EuReBC (Pmmn)

The starting structure is that of ScCrC2 (Pmmn), with Sc replaced by Eu, Cr replaced by Re, and the C on one of its sites replaced by B.

Method
VASP relaxed the atoms and the lattice in PBE+U, with PBE PAW potentials (B, C, Eu, Re), a 520 eV cutoff, Gaussian smearing of 0.1 eV, U = 6 eV on Eu f and 8×3×5 k-points along the computed cell's own vectors. The spins are collinear and spin–orbit coupling is left out, so no moment has an orbital part. An atom's moment is the part within a sphere round it, so the atoms' moments needn't add up to the cell's. In a test, a search of spin orders like the one below ended with antiparallel spins for three in four known antiferromagnets, and with parallel ones for seven in eight ferromagnets.

Computing times, on virtual CPUs of a shared Intel Xeon server
Method | k-points | Work | Runs | Total CPU time
PBE+U (VASP) | 8×3×5 | 1 cell of 16 atoms, relaxed | 6 | 33 h
A total includes any relaxation, mostly from another method's geometry, and further runs for band edges, spin states, other properties or references, whose cells and meshes can differ.

The PBE+U formation energy is against the pure elements, each relaxed by the same method, and has no fitted corrections. In a test on known compounds, such values lay typically 0.05 eV per atom from measured enthalpies, and over 0.18 in one case of ten.

Results
Property | Method and value
Net spin moment of the 16-atom cell | PBE+U gives 27.78 μB
Formation energy | PBE+U gives 0.081 eV/atom
Volume | PBE+U gives 14.40 Å³ per atom

In PBE+U the state given has parallel spins, and no gap or one of under 0.1 eV. Its spins started with sizes of 7 μB on Eu. The crystal was first relaxed from a start with parallel spins, and two other patterns of signs were then tried at that geometry. The first state is the one given. The nearest other had antiparallel spins that cancel, and lay 13 meV per atom of Eu above it. An order that wasn't tried may lie lower. The relaxation kept the symmetry of the atoms and their starting spins. Any distortions of under 0.02 Å were then averaged out.

As the formation energy is positive, the crystal is unstable against its elements in this method.

Structure
The crystal is orthorhombic (Pmmn). Its 16-atom cell in extended XYZ format, in Å:
16
Lattice="3.4638 0 0 0 11.079 0 0 0 6.0044" pbc="T T T"
B 0 4.665 2.488
B 0 6.414 2.488
B 1.732 0.874 3.516
B 1.732 10.205 3.516
C 0 10.291 0.481
C 0 0.788 0.481
C 1.732 6.327 5.523
C 1.732 4.752 5.523
Eu 0 8.276 4.567
Eu 0 2.803 4.567
Eu 1.732 8.343 1.437
Eu 1.732 2.736 1.437
Re 0 5.539 0.489
Re 1.732 0 5.516
Re 0 0 2.482
Re 1.732 5.539 3.523

Spin moments in μB, in the same order of atoms:
PBE+U: −0.02 −0.02 −0.02 −0.02 −0.03 −0.03 −0.03 −0.03 6.68 6.68 6.68 6.68 −0.08 −0.08 −0.07 −0.07